DyAu2Al2 (P4/nmm)

The starting structure is a calculated one from the Open Quantum Materials Database.

How was it computed?
PBEsol: plane-wave DFT (our DFT code), gave the structure
HSE06: hybrid DFT (our DFT code), at the PBEsol geometry

Computing times, on virtual CPUs of a shared AMD EPYC server
Method | k-points | One run
PBEsol (our DFT code) | 7×7×3 | 77 s on 2 CPUs
r2SCAN (VASP) | 7×7×3 | not given
MS0 (VASP) | 7×7×3 | not given
HSE06 (our DFT code) | 7×7×3 | 7.9 min on 12 CPUs
One run is the wall time to compute the 10-atom cell from scratch, at fixed geometry with those k-points, plus any analysis of its bands, orbitals and charges, which differs between methods.

PBEsol: Without U the 4f levels lie too near the Fermi level. HSE06: An open 4f shell can settle in one of several states, which need not be the lowest. HSE06 tends to make a metal's bands too wide and its moments too large, so a GGA is often nearer to measurement. The density of states is a broadened average over interpolated bands, and can be 20% or more from the value at the Fermi level itself. The spins were started parallel, and another order may lie lower.

Where are the atoms?
The crystal is tetragonal (P4/nmm). Its primitive cell in fractional coordinates:
a, b, c = 4.31, 4.31, 10.439 Å; α, β, γ = 90°, 90°, 90°
Al 0 0 0.5
Al 0.5 0.5 0.5
Al 0.5 0 0.8685
Al 0 0.5 0.1315
Dy 0.5 0 0.2499
Dy 0 0.5 0.7501
Au 0 0 0
Au 0.5 0.5 0
Au 0.5 0 0.6333
Au 0 0.5 0.3667

What is known of its stability?
At 0 K, the machine-learned potential PET-OMat-S finds no imaginary vibration in a supercell of 40 atoms.

What does the calculation predict?
Formation energy (eV/atom): PBEsol gives −0.736
Spin moment per atom (μB): PBEsol gives 0.94, HSE06 gives 1.03
Volume per atom (Å³): PBEsol gives 19.39
Density of states at E_F (states/eV per atom): PBEsol gives 1.66, HSE06 gives 0.38

It has no band gap in PBEsol, and the states at the Fermi level are mainly Dy f. It has none in HSE06 either. All-electron LDA in the program FLEUR disagrees on the density of states at E_F, giving 3.71 states/eV per atom. r2SCAN-L in the program VASP has no result, as it failed a test of convergence.